Orthorhombic SrCaNb2O6 from first principles

SrCaNb2O6 was derived from SrCaRu2O6 (Imm2; itself made from SrRuO3 by substitution) by replacing Ru by Nb.

Method
VASP relaxed the cell in r2SCAN, with PBE PAW potentials (O, Ca_sv, Sr_sv, Nb_sv), a 520 eV cutoff, Gaussian smearing of 0.1 eV. A copy was also relaxed with the machine-learned potential SevenNet-l3i5.

Computing times, on virtual CPUs of a shared AMD EPYC server
Method | k-points | One run
r2SCAN (VASP) | 8×8×8 | 3.2 min on 8 CPUs
r2SCAN+rVV10 (VASP) | 8×8×8 | 7 min on 4 CPUs
SevenNet-l3i5 | n/a | under 1 s on 1 CPU
One run is the wall time to compute the 10-atom cell from scratch, at fixed geometry with those k-points, plus any analysis of its bands, orbitals and charges, which differs between methods.

The density of states is a broadened average over interpolated bands, and can be 20% or more from the value at the Fermi level itself.

Properties
Property | r2SCAN | SevenNet-l3i5
Formation energy (eV/atom) | −3.109 | −2.736
Volume per atom (Å³) | 12.75 | 13.19
Bulk modulus (GPa) | n/a | 164
Density of states at E_F (states/eV per atom) | 0.29 | n/a

It has no band gap in r2SCAN, and the states at the Fermi level are mainly Nb d.

Stability
At 0 K, SevenNet-l3i5 finds it unstable, with imaginary vibration in a supercell of 80 atoms (down to 62i cm⁻¹).

Structure
The crystal is orthorhombic (Imm2). Its primitive cell in extended XYZ format, in Å:
10
Lattice="-2.8282 3.9707 2.8388 2.8282 -3.9707 2.8388 2.8282 3.9707 -2.8388" pbc="T T T"
O 4.272 -1.678 1.384
O 0 0 3.296
O 1.384 1.678 1.384
O 1.384 -1.678 1.384
O 0 3.971 2.479
O 4.272 1.678 1.384
Ca 0 0 0.086
Sr 2.828 0 2.81
Nb 2.828 1.985 -0.005
Nb 0 1.985 2.834